Orthorhombic Ga3Al2P2As3 from first principles

The starting structure is that of GaAs (F-43m), with 2/5 of the Ga replaced by Al and 2/5 of the As replaced by P in one ordered arrangement.

PBE: plane-wave DFT (VASP), gave the structure
PET-OMat-S: machine-learned potential, relaxed for itself

Computing times, on virtual CPUs of a shared server
Method | k-points | One run
PBE (VASP) | 6×6×6 | not given
rSCAN (GPAW) | 6×6×6 | 13 min on 4 CPUs
HSE06 (VASP) | 3×3×3 | not given
PET-OMat-S | n/a | under 1 s on 1 CPU
One run is the wall time to compute the 10-atom cell from scratch, at fixed geometry with those k-points, plus any analysis of its bands, orbitals and charges, which differs between methods.

The formation energy's elemental references include orthorhombic P. The hardness isn't simulated, but is estimated as 0.151 times the shear modulus, by Teter's empirical rule. In tests on known covalent crystals, that was typically within 20% of the measured hardness, and at times 50% off. It leaves out the hardening of real samples by alloying, dopants and other defects.

The crystal is orthorhombic (Imm2). Its primitive cell in POSCAR format:
Ga3Al2P2As3
1.0
-3.9944 0 0
0 0 -5.6419
1.9972 -9.9757 -2.821
Al P Ga As
2 2 3 3
Direct
0.1964 0.81 0.3928
0.8036 0.2028 0.6072
0.9012 0.3485 0.8025
0.0988 0.151 0.1975
0.3998 0.5898 0.7996
0 0.0077 0
0.6002 0.3894 0.2004
0.5 0.7491 0
0.7003 0.5506 0.4006
0.2997 0.9512 0.5994

Al has 3 As at 2.46 to 2.48 and 1 P at 2.38 Å; Ga has 2 As at 2.47 to 2.48 and 2 P at 2.40 to 2.41 Å.

Method | Formation energy (eV/atom) | Bulk modulus (GPa) | Vickers hardness estimate (GPa) | Shear modulus (GPa)
PBE | −0.432 | 69 | 6.6 | 44
PET-OMat-S | −0.427 | 68 | 6.4 | 42

At 0 K, PBE finds no imaginary vibration at the zone centre.